Relaxed structures: CsNa2SbSe4

One point defect at a time was put into CsNa2SbSe4: Sb-on-Na antisite; Cs vacancy. The perfect cell has 32 atoms. Its lattice was held, and the atoms relaxed.

CsNa2SbSe4 (I-42m), relaxed in r2SCAN+D3(BJ):
{"group": "I-42m", "cell": {"a": 7.644, "c": 9.003}, "sites": [["Cs", "2a", 0, 0, 0], ["Na", "4d", 0, 0.5, 0.25], ["Sb", "2b", 0, 0, 0.5], ["Se", "8i", 0.1904, 0.1904, 0.6543]]}

A neutral Sb-on-Na antisite in CsNa2SbSe4 (I-42m), 32-atom cell, relaxed in r2SCAN:
{"group": "I-4", "cell": {"a": 10.882, "c": 18.347}, "sites": [["Cs", "8g", 0.2391, 0.2541, 0.3719], ["Na", "2a", 0, 0, 0], ["Na", "2c", 0, 0.5, 0.25], ["Na", "2d", 0, 0.5, 0.75], ["Na", "4e", 0, 0, 0.256], ["Na", "4f", 0, 0.5, 0.5152], ["Sb", "2b", 0, 0, 0.5], ["Sb", "8g", 0.2486, 0.2506, 0.6215], ["Se", "8g", 0.0559, 0.7505, 0.9506], ["Se", "8g", 0.0611, 0.2504, 0.6996], ["Se", "8g", 0.0619, 0.254, 0.1978], ["Se", "8g", 0.0706, 0.7466, 0.4675]]}

A neutral Sb-on-Na antisite in CsNa2SbSe4 (I-42m), 32-atom cell, relaxed in PBEsol:
{"group": "I-4", "cell": {"a": 10.827, "c": 17.945}, "sites": [["Cs", "8g", 0.242, 0.257, 0.3714], ["Na", "2a", 0, 0, 0], ["Na", "2c", 0, 0.5, 0.25], ["Na", "2d", 0, 0.5, 0.75], ["Na", "4e", 0, 0, 0.2573], ["Na", "4f", 0, 0.5, 0.5186], ["Sb", "2b", 0, 0, 0.5], ["Sb", "8g", 0.2476, 0.2501, 0.6209], ["Se", "8g", 0.0549, 0.7508, 0.9531], ["Se", "8g", 0.0565, 0.251, 0.6992], ["Se", "8g", 0.0617, 0.2535, 0.1995], ["Se", "8g", 0.0675, 0.7491, 0.4702]]}

A neutral Sb-on-Na antisite in CsNa2SbSe4 (I-42m), 32-atom cell, relaxed in r2SCAN+D3(BJ):
{"group": "I-4", "cell": {"a": 10.81, "c": 18.005}, "sites": [["Cs", "8g", 0.2402, 0.2542, 0.372], ["Na", "2a", 0, 0, 0], ["Na", "2c", 0, 0.5, 0.25], ["Na", "2d", 0, 0.5, 0.75], ["Na", "4e", 0, 0, 0.2579], ["Na", "4f", 0, 0.5, 0.5161], ["Sb", "2b", 0, 0, 0.5], ["Sb", "8g", 0.2491, 0.7493, 0.8781], ["Se", "8g", 0.0547, 0.7509, 0.9514], ["Se", "8g", 0.0597, 0.2512, 0.7002], ["Se", "8g", 0.0598, 0.2528, 0.1991], ["Se", "8g", 0.0683, 0.7453, 0.4671]]}

A neutral Cs vacancy in CsNa2SbSe4 (I-42m), 32-atom cell, spin-polarized, relaxed in r2SCAN:
{"group": "I-4m2", "cell": {"a": 10.882, "c": 18.347}, "sites": [["Cs", "2b", 0, 0, 0.5], ["Cs", "2c", 0, 0.5, 0.25], ["Cs", "2d", 0, 0.5, 0.75], ["Na", "16j", 0.2442, 0.2459, 0.1193], ["Sb", "4e", 0, 0, 0.256], ["Sb", "4f", 0, 0.5, 0.0015], ["Se", "8i", 0, 0.1868, 0.1783], ["Se", "8i", 0, 0.1903, 0.6686], ["Se", "8i", 0, 0.3076, 0.9291], ["Se", "8i", 0, 0.3116, 0.4213]]}

A neutral Cs vacancy in CsNa2SbSe4 (I-42m), 32-atom cell, spin-polarized, relaxed in PBEsol:
{"group": "I-4m2", "cell": {"a": 10.827, "c": 17.945}, "sites": [["Cs", "2b", 0, 0, 0.5], ["Cs", "2c", 0, 0.5, 0.25], ["Cs", "2d", 0, 0.5, 0.75], ["Na", "16j", 0.2444, 0.2464, 0.1201], ["Sb", "4e", 0, 0, 0.2562], ["Sb", "4f", 0, 0.5, 0.001], ["Se", "8i", 0, 0.1895, 0.1781], ["Se", "8i", 0, 0.192, 0.667], ["Se", "8i", 0, 0.3061, 0.9272], ["Se", "8i", 0, 0.31, 0.4204]]}

A neutral Cs vacancy in CsNa2SbSe4 (I-42m), 32-atom cell, spin-polarized, relaxed in r2SCAN+D3(BJ):
{"group": "I-4m2", "cell": {"a": 10.81, "c": 18.005}, "sites": [["Cs", "2b", 0, 0, 0.5], ["Cs", "2c", 0, 0.5, 0.25], ["Cs", "2d", 0, 0.5, 0.75], ["Na", "16j", 0.2455, 0.2462, 0.119], ["Sb", "4e", 0, 0, 0.254], ["Sb", "4f", 0, 0.5, 0.0018], ["Se", "8i", 0, 0.1878, 0.175], ["Se", "8i", 0, 0.1915, 0.6695], ["Se", "8i", 0, 0.305, 0.9295], ["Se", "8i", 0, 0.3095, 0.4207]]}
